Computed properties of Mg3In2SiO8 (Cm)

Mg3In2SiO8 was modelled from Cd3In2SiO8 (Cm; itself made from InGaZnO4 by substitution) by replacing Cd by Mg.

Method
We optimised the atoms and lattice with plane-wave PBE in VASP, keeping the symmetry. We then ran rSCAN (VASP) on the result. For comparison we relaxed it with the machine-learned potential SevenNet-0.

Computing times, on virtual CPUs of a shared server
Method | k-points | One run
PBE (VASP) | 8×4×8 | 3 min on 2 CPUs
rSCAN (VASP) | 8×4×8 | 7.3 min on 2 CPUs
SevenNet-0 | n/a | under 1 s on 1 CPU
One run is the wall time to compute the 14-atom cell from scratch, at fixed geometry with those k-points, plus any analysis of its bands, orbitals and charges, which differs between methods.

Structure
Monoclinic, Cm (No. 8), with a = 16.972 Å, b = 3.314 Å, c = 5.866 Å, β = 96.3°
O 2a (0.4398, 0, 0.136), 2a (0.0641, 0, 0.353), 2a (0.1851, 0, 0.016), 2a (0.3003, 0, 0.430), 2a (0.9426, 0, 0.659), 2a (0.5777, 0, 0.868), 2a (0.6864, 0, 0.598), 2a (0.7886, 0, 0.937)
Si 2a (0.6827, 0, 0.880)
Mg 2a (0.3222, 0, 0.112), 2a (0.1812, 0, 0.403), 2a (0.8218, 0, 0.608)
In 2a (0.0063, 0, 0.004), 2a (0.5013, 0, 0.496)

Mg has 5 O at 1.94 to 2.33 Å; In has 6 O at 2.17 to 2.41 Å; Si has 5 O at 1.66 to 1.84 Å.

Properties
Property | Method and value
Band gap (eV) | PBE gives 2.24, rSCAN gives 2.78
Formation energy (eV/atom) | PBE gives −2.284, SevenNet-0 gives −2.300
Volume per atom (Å³) | PBE gives 11.71, SevenNet-0 gives 11.77
Bulk modulus (GPa) | SevenNet-0 gives 136
Harmonic-mean electron mass (m_e) | PBE gives 0.304, rSCAN gives 0.321

In PBE the gap is indirect; the valence edge is mainly O p; the conduction edge is mainly In s and O s.

Stability
At 0 K, SevenNet-0 finds no imaginary vibration in a supercell of 28 atoms.